Relaxed structures: AuCuSb2

In AuCuSb2, every Au atom was replaced by Zn, Ag or Cd. Each began in the structure of AuCuSb2, and the atoms and the lattice relaxed within its symmetry.

AuCuSb2 (Amm2), relaxed in PBEsol:
{"group": "Amm2", "cell": {"a": 4.584, "b": 4.925, "c": 8.008}, "sites": [["Au", "2b", 0.5, 0, 0.8383], ["Cu", "2a", 0, 0, 0.0012], ["Sb", "2a", 0, 0, 0.6443], ["Sb", "2b", 0.5, 0, 0.1796]]}

AuCuSb2 (Amm2), relaxed in r2SCAN+SOC:
{"group": "Amm2", "cell": {"a": 4.618, "b": 4.973, "c": 8.045}, "sites": [["Au", "2b", 0.5, 0, 0.8367], ["Cu", "2a", 0, 0, 0.0023], ["Sb", "2a", 0, 0, 0.6468], ["Sb", "2b", 0.5, 0, 0.1776]]}

ZnCuSb2 (Amm2), relaxed in PBEsol:
{"group": "Amm2", "cell": {"a": 4.396, "b": 5.125, "c": 7.555}, "sites": [["Cu", "2a", 0, 0, 0.9982], ["Sb", "2a", 0, 0, 0.6296], ["Sb", "2b", 0.5, 0, 0.1956], ["Zn", "2b", 0.5, 0, 0.8401]]}

ZnCuSb2 (Amm2), relaxed in r2SCAN+SOC:
{"group": "Amm2", "cell": {"a": 4.453, "b": 5.147, "c": 7.749}, "sites": [["Cu", "2a", 0, 0, 0.9979], ["Sb", "2a", 0, 0, 0.6385], ["Sb", "2b", 0.5, 0, 0.187], ["Zn", "2b", 0.5, 0, 0.84]]}

AgCuSb2 (Amm2), relaxed in PBEsol:
{"group": "Amm2", "cell": {"a": 4.592, "b": 4.806, "c": 8.257}, "sites": [["Ag", "2b", 0.5, 0, 0.8426], ["Cu", "2a", 0, 0, 0.9992], ["Sb", "2a", 0, 0, 0.65], ["Sb", "2b", 0.5, 0, 0.1716]]}

AgCuSb2 (Amm2), relaxed in r2SCAN+SOC:
{"group": "Amm2", "cell": {"a": 4.658, "b": 4.789, "c": 8.461}, "sites": [["Ag", "2b", 0.5, 0, 0.8429], ["Cu", "2a", 0, 0, 0.9994], ["Sb", "2a", 0, 0, 0.6568], ["Sb", "2b", 0.5, 0, 0.1644]]}

CdCuSb2 (Amm2), relaxed in PBEsol:
{"group": "Amm2", "cell": {"a": 4.518, "b": 5.229, "c": 8.181}, "sites": [["Cd", "2b", 0.5, 0, 0.8394], ["Cu", "2a", 0, 0, 0.0149], ["Sb", "2a", 0, 0, 0.626], ["Sb", "2b", 0.5, 0, 0.1832]]}

CdCuSb2 (Amm2), relaxed in r2SCAN+SOC:
{"group": "Amm2", "cell": {"a": 4.574, "b": 5.268, "c": 8.362}, "sites": [["Cd", "2b", 0.5, 0, 0.8388], ["Cu", "2a", 0, 0, 0.0168], ["Sb", "2a", 0, 0, 0.631], ["Sb", "2b", 0.5, 0, 0.177]]}

CdCuSb2 (Amm2), held on the lattice of AuCuSb2, relaxed in r2SCAN:
{"group": "Amm2", "cell": {"a": 4.617, "b": 4.964, "c": 8.1}, "sites": [["Cd", "2b", 0.5, 0, 0.8419], ["Cu", "2a", 0, 0, 0.0079], ["Sb", "2a", 0, 0, 0.635], ["Sb", "2b", 0.5, 0, 0.1787]]}

CdCuSb2 (Amm2), held on the lattice of AuCuSb2, relaxed in PBEsol:
{"group": "Amm2", "cell": {"a": 4.584, "b": 4.924, "c": 8.01}, "sites": [["Cd", "2b", 0.5, 0, 0.8427], ["Cu", "2a", 0, 0, 0.0063], ["Sb", "2a", 0, 0, 0.6328], ["Sb", "2b", 0.5, 0, 0.1817]]}

CdCuSb2 (Amm2), held on the lattice of AuCuSb2, relaxed in r2SCAN+SOC:
{"group": "Amm2", "cell": {"a": 4.619, "b": 4.972, "c": 8.046}, "sites": [["Cd", "2b", 0.5, 0, 0.8414], ["Cu", "2a", 0, 0, 0.0082], ["Sb", "2a", 0, 0, 0.6337], ["Sb", "2b", 0.5, 0, 0.1802]]}
